Triclinic In2SnGeTe4 from first principles

In2SnGeTe4 was modelled from In2SnGeTe4 (P2/m) by rearranging the Ge and Sn atoms into a pattern of space group P1.

We optimised the atoms and lattice with plane-wave PBEsol in VASP. For comparison we relaxed it with the machine-learned potential MACE-MPA-0.

Computing times, on virtual CPUs of a shared Intel Xeon server
Method | k-points | One run
PBEsol (VASP) | 6×6×4 | 11 min on 16 CPUs
r2SCAN (VASP) | 6×6×4 | 24 min on 16 CPUs
TM (VASP) | 6×6×4 | 3.8 h on 16 CPUs
MACE-MPA-0 | n/a | under 1 s on 1 CPU
One run is the wall time to compute the 24-atom cell from scratch, at fixed geometry with those k-points, plus any analysis of its bands, orbitals and charges, which differs between methods.

The density of states is a broadened average over interpolated bands, and can be 20% or more from the value at the Fermi level itself. The k-mesh alone can make changes of about 3% in the density of states, so its trend here is hardly resolved.

Property | Method and value
Formation energy (eV/atom) | PBEsol gives −0.219, MACE-MPA-0 gives −0.257
Volume per atom (Å³) | PBEsol gives 28.80, MACE-MPA-0 gives 30.47
Bulk modulus (GPa) | MACE-MPA-0 gives 39
Density of states within 0.4 eV of E_F (states/eV per atom) | PBEsol gives 0.41

It has no band gap in PBEsol, and the states at the Fermi level are mainly Te p and In s.

At 0 K, MACE-MPA-0 finds no imaginary vibration at the zone centre.

The crystal is triclinic (P1). Its primitive cell in POSCAR format:
In2SnGeTe4
1.0
7.4838 -4.3461 -0.0803
-5.0381 0.0021 -7.0229
7.488 8.6986 -0.0868
Ge Sn In Te
3 3 6 12
Direct
0.0012 0.5024 0.0038
0.332 0.4993 0.6635
0.4998 0.9982 0.9992
0.6668 0.4985 0.333
0.1678 0.0028 0.3373
0.8323 0.999 0.6635
0.9995 0.9945 0.9895
0.3345 0.0049 0.6779
0.6662 0.0009 0.3329
0.4998 0.5008 0.9996
0.8342 0.5052 0.6782
0.1657 0.494 0.3222
0.6706 0.252 0.8443
0.0074 0.262 0.5039
0.335 0.2408 0.1579
0.3311 0.7501 0.1571
0.6525 0.749 0.8341
0.0036 0.7467 0.5025
0.8374 0.7455 0.1595
0.1754 0.743 0.838
0.4903 0.7439 0.5036
0.8296 0.2452 0.1552
0.1682 0.2646 0.8342
0.4989 0.257 0.5093